Ni3Ag2Cu2 (I4mm)

Ni3Ag2Cu2 was built from Co3Ag2Cu2 (Fmm2; itself made from Cu by substitution) by replacing Co by Ni.

VASP relaxed the cell in r2SCAN, with PBE PAW potentials (Ni, Cu, Ag), a 500 eV cutoff, Gaussian smearing of 0.1 eV. A copy was also relaxed with PBEsol (VASP) and the machine-learned potential SevenNet-l3i5.

Computing times, on virtual CPUs of a shared Intel Xeon server
Method | k-points | One run
r2SCAN (VASP) | 13×13×13 | not given
PBEsol (VASP) | 13×13×13 | not given
SevenNet-l3i5 | n/a | under 1 s on 1 CPU
PBEsol+DMFT (w2dynamics) | 14×14×14 | 15 min on 16 CPUs
One run is the wall time to compute the 7-atom cell from scratch, at fixed geometry with those k-points, plus any analysis of its bands, orbitals and charges, which differs between methods. DMFT's k-points and times are for primitive cells, which can have fewer atoms, and one run covers its bands and all the iterations of its loop.

r2SCAN tends to overstate a metal's moments. Bulk Ni3Ag2Cu2 was computed with parallel spins. At its relaxed geometry under PBEsol, one antiparallel start ends within 15 meV per magnetic atom, so the true order is left open. That test may not hold for r2SCAN, which finds much larger moments.

{"space_group": "I4mm (No. 107)", "abc_angstrom": [2.694, 2.694, 24.551], "angles": [90, 90, 90], "sites": [["Ni", "2a", 0, 0, 0.1473], ["Ni", "2a", 0, 0, 0.8678], ["Ni", "2a", 0, 0, 0.4261], ["Cu", "2a", 0, 0, 0.9906], ["Cu", "2a", 0, 0, 0.7095], ["Ag", "2a", 0, 0, 0.57], ["Ag", "2a", 0, 0, 0.2887]]}

At 0 K, SevenNet-l3i5 finds no imaginary vibration at the zone centre. In r2SCAN it is unstable against its elements.

Property | Method and value
Formation energy (eV/atom) | r2SCAN gives 0.162, PBEsol gives 0.131, SevenNet-l3i5 gives 0.126
Spin moment per atom (μB) | r2SCAN gives 0.21, PBEsol gives 0.11
Volume per atom (Å³) | r2SCAN gives 12.73, PBEsol gives 12.44, SevenNet-l3i5 gives 13.27
Bulk modulus (GPa) | SevenNet-l3i5 gives 138

It has no band gap in r2SCAN, and the states at the Fermi level are mainly Ni d. Dynamical mean-field theory (PBEsol+DMFT in w2dynamics; U = 8.5 eV and J = 0.93 eV on Ni d) describes the paramagnet at 600 K. Such results depend on U and J. The paramagnet is a Fermi liquid. It has a mass enhancement of 2.2 and no large unscreened d moment.